Orthorhombic NbW3Se8 from first principles

The starting structure is that of WSe2 (P6_3/mmc), with 1/4 of the W replaced by Nb in one ordered arrangement.

PBE+D3(BJ): plane-wave DFT (VASP), gave the structure

Computing times, on virtual CPUs of a shared server
Method | k-points | One run
PBE+D3(BJ) (VASP) | 9×9×9 | 3.3 min on 8 CPUs
One run is the wall time to compute the 12-atom cell from scratch, at fixed geometry with those k-points, plus any analysis of its bands, orbitals and charges, which differs between methods.

The density of states is a broadened average over interpolated bands, and can be 20% or more from the value at the Fermi level itself. The orbitals' densities at the program's own Fermi level add up to more than the PBE+D3(BJ) density of states. Two such values in three are over 10% too low, and some by half.

Method | Formation energy (eV/atom) | Volume per atom (Å³) | Density of states within 0.4 eV of E_F (states/eV per atom)
PBE+D3(BJ) | −0.624 | 20.11 | 0.27

It has no band gap in PBE+D3(BJ), and the states at the Fermi level are mainly W d, Nb d and Se p. The tight-binding model GFN1-xTB disagrees on the volume per atom, giving 18.47 Å³.

{"space_group": "Imm2 (No. 44)", "abc_angstrom": [3.317, 25.32, 5.745], "angles": [90, 90, 90], "sites": [["Se", "4d", 0, 0.0681, 0.3361], ["Se", "4d", 0, 0.184, 0.6669], ["Se", "4d", 0, 0.316, 0.6667], ["Se", "4d", 0, 0.4344, 0.3302], ["Nb", "2b", 0.5, 0, 0.1747], ["W", "2a", 0, 0, 0.6586], ["W", "4d", 0, 0.25, 0.3335]]}